Relaxed structures: ScAlN2

A uniaxial stress strained ScAlN2 along [001]. Positive strain is tensile. Indices refer to the conventional cell of the ordered crystal (Cm). The atoms and the rest of the lattice relaxed, so that the only stress is the imposed one.

ScAlN2 (Cm), -3% uniaxial strain along [001], relaxed in r2SCAN (VASP):
{"group": "Cm", "cell": {"a": 5.906, "b": 10.18, "c": 4.78, "beta": 90.04}, "sites": [["Al", "2a", 0.4923, 0.5, 0.4912], ["Al", "4b", 0.336, 0.3376, 0.9898], ["N", "2a", 0.3094, 0, 0.4241], ["N", "2a", 0.4688, 0.5, 0.8846], ["N", "4b", 0.0129, 0.3201, 0.9211], ["N", "4b", 0.3478, 0.3467, 0.3832], ["Sc", "2a", 0.3212, 0, 0.9625], ["Sc", "4b", 0.0074, 0.3287, 0.4647]]}

ScAlN2 (Cm), -3% uniaxial strain along [001], relaxed in PBE (VASP):
{"group": "Cm", "cell": {"a": 5.918, "b": 10.21, "c": 4.843, "beta": 90.05}, "sites": [["Al", "2a", 0.4928, 0.5, 0.4916], ["Al", "4b", 0.3357, 0.3374, 0.9907], ["N", "2a", 0.3109, 0, 0.4193], ["N", "2a", 0.4702, 0.5, 0.8833], ["N", "4b", 0.0118, 0.3209, 0.9178], ["N", "4b", 0.3474, 0.3461, 0.3819], ["Sc", "2a", 0.3219, 0, 0.9674], ["Sc", "4b", 0.0072, 0.329, 0.4688]]}

ScAlN2 (Cm), -1.5% uniaxial strain along [001], relaxed in r2SCAN (VASP):
{"group": "Cm", "cell": {"a": 5.879, "b": 10.13, "c": 4.854, "beta": 90.04}, "sites": [["Al", "2a", 0.4922, 0.5, 0.4934], ["Al", "4b", 0.3359, 0.3376, 0.9925], ["N", "2a", 0.3094, 0, 0.4197], ["N", "2a", 0.4683, 0.5, 0.8808], ["N", "4b", 0.013, 0.32, 0.9176], ["N", "4b", 0.348, 0.3467, 0.3791], ["Sc", "2a", 0.3213, 0, 0.9681], ["Sc", "4b", 0.0076, 0.3288, 0.4698]]}

ScAlN2 (Cm), -1.5% uniaxial strain along [001], relaxed in PBE (VASP):
{"group": "Cm", "cell": {"a": 5.891, "b": 10.16, "c": 4.918, "beta": 90.04}, "sites": [["Al", "2a", 0.4927, 0.5, 0.4938], ["Al", "4b", 0.3356, 0.3374, 0.9933], ["N", "2a", 0.3108, 0, 0.415], ["N", "2a", 0.4699, 0.5, 0.8797], ["N", "4b", 0.0119, 0.3208, 0.9143], ["N", "4b", 0.3475, 0.346, 0.378], ["Sc", "2a", 0.3221, 0, 0.973], ["Sc", "4b", 0.0072, 0.329, 0.4737]]}

ScAlN2 (Cm), +1.5% uniaxial strain along [001], relaxed in r2SCAN (VASP):
{"group": "Cm", "cell": {"a": 5.826, "b": 10.033, "c": 5.002, "beta": 90.03}, "sites": [["Al", "2a", 0.4923, 0.5, 0.4968], ["Al", "4b", 0.3355, 0.3375, 0.9967], ["N", "2a", 0.3096, 0, 0.4118], ["N", "2a", 0.4678, 0.5, 0.874], ["N", "4b", 0.0129, 0.3199, 0.9113], ["N", "4b", 0.3481, 0.3466, 0.372], ["Sc", "2a", 0.3216, 0, 0.9787], ["Sc", "4b", 0.0078, 0.3289, 0.4792]]}

ScAlN2 (Cm), +1.5% uniaxial strain along [001], relaxed in PBE (VASP):
{"group": "Cm", "cell": {"a": 5.838, "b": 10.063, "c": 5.067, "beta": 90.03}, "sites": [["Al", "2a", 0.4928, 0.5, 0.497], ["Al", "4b", 0.3353, 0.3372, 0.9973], ["N", "2a", 0.3112, 0, 0.408], ["N", "2a", 0.4696, 0.5, 0.8732], ["N", "4b", 0.0119, 0.3207, 0.9085], ["N", "4b", 0.3474, 0.3459, 0.3713], ["Sc", "2a", 0.3224, 0, 0.9826], ["Sc", "4b", 0.0074, 0.3292, 0.4825]]}

ScAlN2 (Cm), +3% uniaxial strain along [001], relaxed in r2SCAN (VASP):
{"group": "Cm", "cell": {"a": 5.801, "b": 9.987, "c": 5.076, "beta": 90.03}, "sites": [["Al", "2a", 0.4924, 0.5, 0.498], ["Al", "4b", 0.3353, 0.3374, 0.9984], ["N", "2a", 0.31, 0, 0.4087], ["N", "2a", 0.4677, 0.5, 0.8711], ["N", "4b", 0.0128, 0.3199, 0.9087], ["N", "4b", 0.348, 0.3465, 0.369], ["Sc", "2a", 0.3217, 0, 0.9832], ["Sc", "4b", 0.0079, 0.329, 0.4834]]}

ScAlN2 (Cm), +3% uniaxial strain along [001], relaxed in PBE (VASP):
{"group": "Cm", "cell": {"a": 5.813, "b": 10.017, "c": 5.142, "beta": 90.03}, "sites": [["Al", "2a", 0.4929, 0.5, 0.4981], ["Al", "4b", 0.3351, 0.3372, 0.9989], ["N", "2a", 0.3115, 0, 0.4052], ["N", "2a", 0.4696, 0.5, 0.8703], ["N", "4b", 0.0117, 0.3208, 0.906], ["N", "4b", 0.3474, 0.3457, 0.3683], ["Sc", "2a", 0.3226, 0, 0.987], ["Sc", "4b", 0.0075, 0.3293, 0.4865]]}

ScAlN2 (Cm), +3% uniaxial strain along [001], other dimensions held, relaxed in r2SCAN (VASP):
{"group": "Cm", "cell": {"a": 5.852, "b": 10.081, "c": 5.076, "beta": 90.04}, "sites": [["Al", "2a", 0.4922, 0.5, 0.4974], ["Al", "4b", 0.3356, 0.3375, 0.9981], ["N", "2a", 0.3098, 0, 0.4094], ["N", "2a", 0.4681, 0.5, 0.8722], ["N", "4b", 0.0128, 0.32, 0.9095], ["N", "4b", 0.3479, 0.3466, 0.3703], ["Sc", "2a", 0.3219, 0, 0.9817], ["Sc", "4b", 0.0077, 0.3289, 0.4817]]}

ScAlN2 (Cm), +3% uniaxial strain along [001], other dimensions held, relaxed in PBE (VASP):
{"group": "Cm", "cell": {"a": 5.864, "b": 10.11, "c": 5.142, "beta": 90.04}, "sites": [["Al", "2a", 0.4927, 0.5, 0.4976], ["Al", "4b", 0.3354, 0.3373, 0.9986], ["N", "2a", 0.3114, 0, 0.4057], ["N", "2a", 0.47, 0.5, 0.8715], ["N", "4b", 0.0118, 0.3208, 0.9066], ["N", "4b", 0.3472, 0.3458, 0.3697], ["Sc", "2a", 0.3227, 0, 0.9856], ["Sc", "4b", 0.0072, 0.3292, 0.4849]]}
